HFeSe2 (Pnnm)

The starting structure is that of HFeO2 (Pmn2_1), with O replaced by Se.

We optimised the atoms and lattice with plane-wave PBEsol in VASP, keeping the symmetry. For comparison we relaxed it with the machine-learned potential PET-OMat-S.

Computing times, on virtual CPUs of a shared server
Method | k-points | One run
PBEsol (VASP) | 11×8×7 | 2.9 min on 6 CPUs
PET-OMat-S | n/a | under 1 s on 1 CPU
One run is the wall time to compute the 8-atom cell from scratch, at fixed geometry with those k-points, plus any analysis of its bands, orbitals and charges, which differs between methods.

The density of states is a broadened average over interpolated bands, and can be 20% or more from the value at the Fermi level itself. Bulk HFeSe2 was computed with parallel spins. At its relaxed geometry under PBEsol, the lower of two antiparallel starts ends about 20 meV per magnetic atom higher, and no other order was tried.

data_HFeSe2
_symmetry_space_group_name_H-M 'Pnnm'
_symmetry_Int_Tables_number 58
_cell_length_a 5.201
_cell_length_b 5.796
_cell_length_c 3.614
_cell_angle_alpha 90
_cell_angle_beta 90
_cell_angle_gamma 90
loop_
_atom_site_label
_atom_site_fract_x
_atom_site_fract_y
_atom_site_fract_z
H1 0 0 0.5
Fe1 0.5 0 0
Se1 0.2289 0.6653 0

Property | PBEsol | PET-OMat-S
Formation energy (eV/atom) | −0.184 | −0.116
Spin moment per atom (μB) | 0.21 | n/a
Volume per atom (Å³) | 13.62 | 14.09
Bulk modulus (GPa) | n/a | 109
Density of states at E_F (states/eV per atom) | 0.45 | n/a

It has no band gap in PBEsol, and the states at the Fermi level are mainly Fe d and Se p.

At 0 K, PET-OMat-S finds no imaginary vibration in a supercell of 64 atoms.